Relaxed structures: BeZrB

Films of BeZrB with (11-20) faces were cut to different thicknesses. Each has the bulk's composition, and bare surfaces. Indices refer to the conventional cell of the ordered crystal (P-6m2). The in-plane lattice was held at the bulk's, and all atoms relaxed.

The (11-20) surface of BeZrB (P-6m2), 5.1 Å film, relaxed in r2SCAN (VASP):
9
Lattice="3.4956 0 0 0 5.9108 0 0 0 16.3951" pbc="T T F"
Be 1.748 0.859 6.542
Zr 0 3.18 6.517
B 1.748 4.864 6.649
B 1.748 1.983 8.198
Be 1.748 3.87 8.198
Zr 0 5.895 8.198
B 1.748 4.864 9.746
Be 1.748 0.859 9.854
Zr 0 3.18 9.878

The (11-20) surface of BeZrB (P-6m2), 5.1 Å film, relaxed in PBEsol (Quantum ESPRESSO):
9
Lattice="3.4546 0 0 0 5.8773 0 0 0 16.3951" pbc="T T F"
Be 1.727 0.866 6.539
Zr 0 3.145 6.533
B 1.727 4.842 6.666
B 1.727 1.974 8.198
Be 1.727 3.844 8.198
Zr 0 5.862 8.198
B 1.727 4.842 9.729
Be 1.727 0.866 9.856
Zr 0 3.145 9.862

The (11-20) surface of BeZrB (P-6m2), 6.8 Å film, relaxed in r2SCAN (VASP):
12
Lattice="3.4956 0 0 0 5.9108 0 0 0 18.0926" pbc="T T F"
Be 1.748 0.835 6.506
Zr 0 3.171 6.594
B 1.748 4.87 6.731
B 1.748 2.007 8.072
Zr 0 5.897 8.172
Be 1.748 3.908 8.322
Be 1.748 0.953 9.771
Zr 0 2.941 9.92
B 1.748 4.963 10.021
B 1.748 1.915 11.362
Zr 0 0.216 11.499
Be 1.748 3.79 11.587

The (11-20) surface of BeZrB (P-6m2), 6.8 Å film, relaxed in PBEsol (Quantum ESPRESSO):
12
Lattice="3.4546 0 0 0 5.8773 0 0 0 18.0926" pbc="T T F"
Be 1.727 0.843 6.499
Zr 0 3.139 6.606
B 1.727 4.842 6.747
B 1.727 1.996 8.083
Zr 0 5.865 8.173
Be 1.727 3.886 8.327
Be 1.727 0.947 9.766
Zr 0 2.926 9.919
B 1.727 4.934 10.01
B 1.727 1.903 11.345
Zr 0 0.201 11.486
Be 1.727 3.782 11.593

The (11-20) surface of BeZrB (P-6m2), 8.5 Å film, relaxed in r2SCAN (VASP):
15
Lattice="3.4956 0 0 0 5.9108 0 0 0 19.7901" pbc="T T F"
Be 1.748 0.842 6.514
Zr 0 3.18 6.546
B 1.748 4.866 6.689
B 1.748 1.989 8.105
Zr 0 0.001 8.208
Be 1.748 3.907 8.268
Be 1.748 0.97 9.895
Zr 0 2.943 9.895
B 1.748 4.937 9.895
Be 1.748 3.907 11.523
Zr 0 0.001 11.582
B 1.748 1.989 11.685
B 1.748 4.866 13.101
Zr 0 3.18 13.244
Be 1.748 0.842 13.276

The (11-20) surface of BeZrB (P-6m2), 8.5 Å film, relaxed in PBEsol (Quantum ESPRESSO):
15
Lattice="3.4546 0 0 0 5.8773 0 0 0 19.7901" pbc="T T F"
Be 1.727 0.851 6.512
Zr 0 3.146 6.57
B 1.727 4.839 6.715
B 1.727 1.976 8.123
Zr 0 0.002 8.211
Be 1.727 3.884 8.282
Be 1.727 0.966 9.895
Zr 0 2.921 9.895
B 1.727 4.916 9.895
Be 1.727 3.884 11.508
Zr 0 0.002 11.579
B 1.727 1.976 11.667
B 1.727 4.839 13.075
Zr 0 3.146 13.22
Be 1.727 0.851 13.278
